Relaxed structures: V5Se4

In V5Se4, one V atom in 15 (12-fold site) was replaced by Y, Rh or La. All runs used one cell of 27 atoms, in which the atoms and the lattice relaxed.

V5Se4 (I4/m), relaxed in HSEsol:
{"group": "I4/m", "cell": {"a": 9.132, "c": 3.233}, "sites": [["Se", "8h", 0.0626, 0.2788, 0], ["V", "2a", 0, 0, 0], ["V", "8h", 0.12, 0.8052, 0.5]]}

Y substituting for V (12-fold site) in V5Se4 (I4/m), 1 in 15, relaxed in r2SCAN:
{"group": "I4/m", "cell": {"a": 9.447, "c": 10.001}, "sites": [["Se", "8h", 0.0667, 0.7179, 0], ["Se", "16i", 0.0614, 0.7246, 0.3327], ["V", "4e", 0, 0, 0.3364], ["V", "8h", 0.1168, 0.1876, 0.5], ["V", "16i", 0.1275, 0.2001, 0.175], ["Y", "2a", 0, 0, 0]]}

Y substituting for V (12-fold site) in V5Se4 (I4/m), 1 in 15, relaxed in PBEsol:
{"group": "I4/m", "cell": {"a": 9.354, "c": 9.785}, "sites": [["Se", "8h", 0.0613, 0.7135, 0], ["Se", "16i", 0.0589, 0.7246, 0.3326], ["V", "4e", 0, 0, 0.3364], ["V", "8h", 0.1204, 0.1916, 0.5], ["V", "16i", 0.1288, 0.2011, 0.171], ["Y", "2a", 0, 0, 0]]}

Y substituting for V (12-fold site) in V5Se4 (I4/m), 1 in 15, relaxed in HSE06:
{"group": "I4/m", "cell": {"a": 9.416, "c": 9.806}, "sites": [["Se", "8h", 0.0644, 0.7187, 0], ["Se", "16i", 0.0593, 0.7242, 0.3325], ["V", "4e", 0, 0, 0.3386], ["V", "8h", 0.1204, 0.1918, 0.5], ["V", "16i", 0.1313, 0.2028, 0.1747], ["Y", "2a", 0, 0, 0]]}

Rh substituting for V (12-fold site) in V5Se4 (I4/m), 1 in 15, relaxed in r2SCAN (doubtful: the cells may differ in a second way, such as a distortion that only some of them made, so their differences needn't come from the stated change):
{"group": "I4/m", "cell": {"a": 9.102, "c": 10.758}, "sites": [["Rh", "2a", 0, 0, 0], ["Se", "8h", 0.0653, 0.7297, 0], ["Se", "16i", 0.0692, 0.72, 0.3379], ["V", "4e", 0, 0, 0.3495], ["V", "8h", 0.1139, 0.1885, 0.5], ["V", "16i", 0.1049, 0.1753, 0.179]]}

Rh substituting for V (12-fold site) in V5Se4 (I4/m), 1 in 15, relaxed in PBEsol (doubtful: it relaxed to a cell whose proportions differ from the given one's by over 8%):
{"group": "I4/m", "cell": {"a": 9.22, "c": 9.787}, "sites": [["Rh", "2a", 0, 0, 0], ["Se", "8h", 0.0633, 0.718, 0], ["Se", "16i", 0.0613, 0.7232, 0.3331], ["V", "4e", 0, 0, 0.332], ["V", "8h", 0.1198, 0.1949, 0.5], ["V", "16i", 0.1214, 0.1968, 0.1675]]}

La substituting for V (12-fold site) in V5Se4 (I4/m), 1 in 15, relaxed in r2SCAN:
{"group": "I4/m", "cell": {"a": 9.486, "c": 10.003}, "sites": [["La", "2a", 0, 0, 0], ["Se", "8h", 0.0679, 0.7057, 0], ["Se", "16i", 0.0638, 0.7279, 0.3321], ["V", "4e", 0, 0, 0.3378], ["V", "8h", 0.1147, 0.1857, 0.5], ["V", "16i", 0.1266, 0.1987, 0.1689]]}

La substituting for V (12-fold site) in V5Se4 (I4/m), 1 in 15, relaxed in PBEsol:
{"group": "I4/m", "cell": {"a": 9.384, "c": 9.785}, "sites": [["La", "2a", 0, 0, 0], ["Se", "8h", 0.0618, 0.7017, 0], ["Se", "16i", 0.0608, 0.7275, 0.3318], ["V", "4e", 0, 0, 0.3394], ["V", "8h", 0.1181, 0.1903, 0.5], ["V", "16i", 0.1272, 0.2003, 0.1653]]}

La substituting for V (12-fold site) in V5Se4 (I4/m), 1 in 15, relaxed in HSEsol:
{"group": "I4/m", "cell": {"a": 9.371, "c": 9.725}, "sites": [["La", "2a", 0, 0, 0], ["Se", "8h", 0.063, 0.7074, 0], ["Se", "16i", 0.0584, 0.7261, 0.3325], ["V", "4e", 0, 0, 0.342], ["V", "8h", 0.1202, 0.191, 0.5], ["V", "16i", 0.1333, 0.2037, 0.173]]}

La substituting for V (12-fold site) in V5Se4 (I4/m), 1 in 15, relaxed in HSE06:
{"group": "I4/m", "cell": {"a": 9.473, "c": 9.877}, "sites": [["La", "2a", 0, 0, 0], ["Se", "8h", 0.0647, 0.71, 0], ["Se", "16i", 0.0574, 0.7262, 0.3328], ["V", "4e", 0, 0, 0.3422], ["V", "8h", 0.1198, 0.1896, 0.5], ["V", "16i", 0.1359, 0.2033, 0.1757]]}
